Relaxed structures: HfZr4MoN6

One point defect at a time was put into HfZr4MoN6: N vacancy (next to 1 Hf and 5 Zr); Mo-on-Zr antisite (site 2 of 4). The perfect cell has 24 atoms. Its lattice was held, and the atoms relaxed.

HfZr4MoN6 (Pm), relaxed in r2SCAN:
{"group": "Pm", "cell": {"a": 3.121, "b": 5.525, "c": 8.227, "beta": 100.93}, "sites": [["Hf", "1a", 0.7777, 0, 0.555], ["Mo", "1b", 0.8882, 0.5, 0.7768], ["N", "2c", 0.3356, 0.2538, 0.6711], ["N", "2c", 0.6686, 0.2497, 0.3371], ["N", "2c", 0.9965, 0.255, 0.9931], ["Zr", "1a", 0.1116, 0, 0.2232], ["Zr", "1a", 0.4433, 0, 0.8865], ["Zr", "1b", 0.2257, 0.5, 0.4514], ["Zr", "1b", 0.5522, 0.5, 0.1045]]}

HfZr4MoN6 (Pm), relaxed in PBEsol:
{"group": "Pm", "cell": {"a": 3.1, "b": 5.474, "c": 8.174, "beta": 100.93}, "sites": [["Hf", "1a", 0.7782, 0, 0.5558], ["Mo", "1b", 0.8884, 0.5, 0.7774], ["N", "2c", 0.336, 0.2555, 0.6719], ["N", "2c", 0.6683, 0.2494, 0.3366], ["N", "2c", 0.9963, 0.2555, 0.9926], ["Zr", "1a", 0.1112, 0, 0.2223], ["Zr", "1a", 0.4435, 0, 0.8868], ["Zr", "1b", 0.2251, 0.5, 0.4503], ["Zr", "1b", 0.5525, 0.5, 0.1052]]}

A neutral N vacancy (next to 1 Hf and 5 Zr) in HfZr4MoN6 (Pm), 24-atom cell, relaxed in r2SCAN:
23
Lattice="0 -6.2422 0 -5.525 -3.1211 0 0 1.5606 -8.0775" pbc="T T T"
N -4.121 -4.668 -8.025
N -1.411 -4.674 -8.013
N -4.119 -1.573 -8.024
N -1.417 -1.568 -8.012
Zr -0.011 -3.113 -7.159
Zr -0.01 -0.004 -7.184
Mo -2.753 -4.661 -6.281
Mo -2.751 -1.588 -6.248
N -4.132 -6.247 -5.419
N -4.129 -3.118 -5.418
N -1.407 -3.139 -5.43
N -1.406 0.02 -5.436
Hf -5.515 -4.676 -4.537
Hf -0.002 -4.682 -4.46
Zr -2.777 -6.218 -3.672
Zr -2.775 -3.144 -3.66
N -4.088 -7.802 -2.722
N -4.182 -4.682 -2.733
N -1.379 -4.684 -2.714
Zr -5.503 -6.263 -1.798
Zr -5.503 -3.104 -1.788
Zr -2.751 -4.68 -0.864
Zr -2.78 -1.564 -0.772

A neutral N vacancy (next to 1 Hf and 5 Zr) in HfZr4MoN6 (Pm), 24-atom cell, relaxed in PBEsol:
23
Lattice="0 -6.1995 0 -5.4741 -3.0997 0 0 1.5499 -8.0259" pbc="T T T"
N -4.081 -4.638 -7.966
N -1.401 -4.644 -7.965
N -4.077 -1.56 -7.965
N -1.405 -1.554 -7.966
Zr -0.012 -3.096 -7.115
Zr -0.011 0 -7.135
Mo -2.726 -4.629 -6.246
Mo -2.722 -1.575 -6.213
N -4.082 -6.2 -5.394
N -4.082 -3.101 -5.392
N -1.4 -3.115 -5.396
N -1.401 0.017 -5.402
Hf -5.463 -4.646 -4.508
Hf -5.473 -7.75 -4.441
Zr -2.756 -6.175 -3.639
Zr -2.756 -3.124 -3.628
N -4.048 -7.749 -2.697
N -1.367 -4.651 -2.693
N -4.15 -4.65 -2.713
Zr -5.446 -6.224 -1.778
Zr -5.446 -3.078 -1.773
Zr -2.731 -4.648 -0.862
Zr -2.761 -1.553 -0.776

A neutral Mo-on-Zr antisite (site 2 of 4) in HfZr4MoN6 (Pm), 24-atom cell, relaxed in r2SCAN:
24
Lattice="0 -6.2422 0 -5.525 -3.1211 0 0 1.5606 -8.0775" pbc="T T T"
N -4.091 -4.721 -8.044
N -1.434 -4.721 -8.044
N -4.092 -1.52 -8.043
N -1.433 -1.52 -8.043
Zr -5.523 -6.242 -7.165
Zr -0.003 0 -7.165
Mo -2.763 -4.698 -6.31
Mo -2.763 -1.546 -6.301
N -4.118 -6.244 -5.418
N -4.117 -3.12 -5.425
N -1.408 -3.12 -5.425
N -1.407 -0.002 -5.418
Hf -5.524 -4.681 -4.49
Hf -0.001 -4.681 -4.49
Zr -2.763 -6.251 -3.618
Zr -2.763 -3.113 -3.621
N -4.124 -7.804 -2.673
N -4.135 -4.681 -2.714
N -1.39 -4.681 -2.714
N -1.401 -1.561 -2.673
Zr 0 -3.121 -1.798
Zr 0 0 -1.798
Zr -2.763 -4.681 -0.851
Mo -2.763 -1.56 -0.842

A neutral Mo-on-Zr antisite (site 2 of 4) in HfZr4MoN6 (Pm), 24-atom cell, relaxed in PBEsol:
24
Lattice="0 -6.1995 0 -5.4741 -3.0997 0 0 1.5499 -8.0259" pbc="T T T"
N -4.05 -4.694 -7.991
N -1.424 -4.694 -7.991
N -4.05 -1.505 -7.991
N -1.424 -1.505 -7.991
Zr -5.471 -3.1 -7.125
Zr -0.003 -3.1 -7.125
Mo -2.737 -4.667 -6.27
Mo -2.737 -1.534 -6.263
N -4.075 -6.2 -5.391
N -4.071 -3.1 -5.398
N -1.403 -3.1 -5.398
N -1.399 -0.001 -5.391
Hf -5.472 -7.749 -4.464
Hf -0.002 -1.55 -4.464
Zr -2.737 -6.206 -3.589
Zr -2.737 -3.093 -3.592
N -4.102 -4.649 -2.693
N -1.372 -4.649 -2.693
N -4.083 -7.75 -2.645
N -1.391 -1.551 -2.645
Zr 0 -3.099 -1.781
Zr 0 0 -1.781
Zr -2.737 -4.649 -0.852
Mo -2.737 -1.549 -0.84
